Relaxed structures: AlN

The amount of Cd in strained AlN was varied, by putting it in place of one Al atom in cells of 32, 16 and 8 atoms. In each cell the atoms and the lattice normal to the strained plane relaxed.

AlN (Cmc21), under +3% of biaxial strain in the (10-10) plane, relaxed in PBEsol (VASP):
{"group": "Cmc2_1", "cell": {"a": 3.207, "b": 5.295, "c": 5.133}, "sites": [["Al", "4a", 0, 0.332, 0.001], ["N", "4a", 0, 0.3286, 0.379]]}

Cd substituting for Al in AlN (Cmc21), under +3% of biaxial strain in the (10-10) plane, 6.25% Cd, spin-polarized, relaxed in PBEsol (VASP):
32
Lattice="0 5.1467 5.3631 0 5.1196 -5.3375 -6.4141 -5.1331 -0.0128" pbc="T T T"
N -1.604 3.133 -4.401
Al -3.238 2.552 -3.578
N -0.01 5.758 -3.588
N -6.205 -1.848 -1.873
N -3.416 3.285 -1.86
Al -3.229 -0.064 -1.789
Al -6.393 0.038 -1.779
Al -3.228 5.172 -1.766
N -6.412 3.139 -1.748
Al -4.791 -2.58 -0.905
N -1.604 0.331 -0.929
N -4.792 0.632 -0.902
Cd -1.604 2.53 -0.919
Al -4.83 2.553 -0.893
N -1.604 5.751 -0.888
Al -1.604 7.71 -0.873
N -4.825 -1.932 0.883
Al -4.802 0.006 0.894
Al -1.604 -0.047 0.914
N -4.796 3.201 0.896
Al -4.819 5.139 0.906
Al -1.604 5.189 0.946
N -1.604 3.301 1.137
N -3.197 0.639 1.75
Al -6.402 -2.564 1.783
N -6.388 0.64 1.777
Al -6.383 2.566 1.772
Al -3.219 2.569 1.796
N -3.234 5.773 1.79
Al -6.392 -0.05 3.561
N -3.209 3.153 3.602
N -4.829 0.646 4.448

Cd substituting for Al in AlN (Cmc21), under +3% of biaxial strain in the (10-10) plane, 12.5% Cd, spin-polarized, relaxed in PBEsol (VASP):
16
Lattice="3.207 5.1331 0.007 -3.207 5.1331 0.007 -3.207 0.0071 5.4375" pbc="T T T"
Al 1.604 5.086 0.937
Al -1.604 5.2 0.938
N -1.604 8.28 0.942
N -1.604 3.31 1.12
Al -0.007 2.562 1.806
N -3.23 5.78 1.803
N 0.023 5.78 1.803
Al 0.007 7.696 1.813
N -3.064 3.25 3.537
N -0.143 3.25 3.537
Al -3.214 5.136 3.615
Al 0.007 5.136 3.615
Al -1.604 2.59 4.526
N -1.604 5.5 4.539
N -4.811 5.763 4.526
Cd -1.604 7.661 4.556
